Relaxed structures: MgO

One point defect at a time was put into MgO: Mg vacancy; O interstitial. The perfect cell has 54 atoms. Its lattice was held, and the atoms relaxed.

A neutral Mg vacancy in MgO (Fm-3m), 54-atom cell, spin-polarized, relaxed in LDA (VASP):
{"group": "Fm-3m", "cell": {"a": 12.486}, "sites": [["Mg", "24e", 0, 0, 0.335], ["Mg", "32f", 0.1666, 0.1666, 0.3334], ["Mg", "48h", 0, 0.1636, 0.1636], ["O", "4b", 0, 0, 0.5], ["O", "24e", 0, 0, 0.1753], ["O", "32f", 0.1666, 0.1666, 0.1666], ["O", "48i", 0, 0.1666, 0.3334]]}

A neutral O interstitial in MgO (Fm-3m), 54-atom cell, relaxed in LDA (VASP):
{"group": "R-3m", "cell": {"a": 8.829, "c": 21.626}, "sites": [["Mg", "3b", 0, 0, 0.5], ["Mg", "6c", 0, 0, 0.167], ["Mg", "18g", 0, 0.3342, 0.5], ["Mg", "18h", 0.0978, 0.5489, 0.7264], ["Mg", "18h", 0.1098, 0.5549, 0.3894], ["Mg", "18h", 0.1107, 0.5554, 0.0552], ["O", "6c", 0, 0, 0.0326], ["O", "6c", 0, 0, 0.3335], ["O", "18f", 0, 0.3318, 0], ["O", "18h", 0.1059, 0.5529, 0.5526], ["O", "18h", 0.1095, 0.219, 0.5549], ["O", "18h", 0.1096, 0.5548, 0.8896]]}
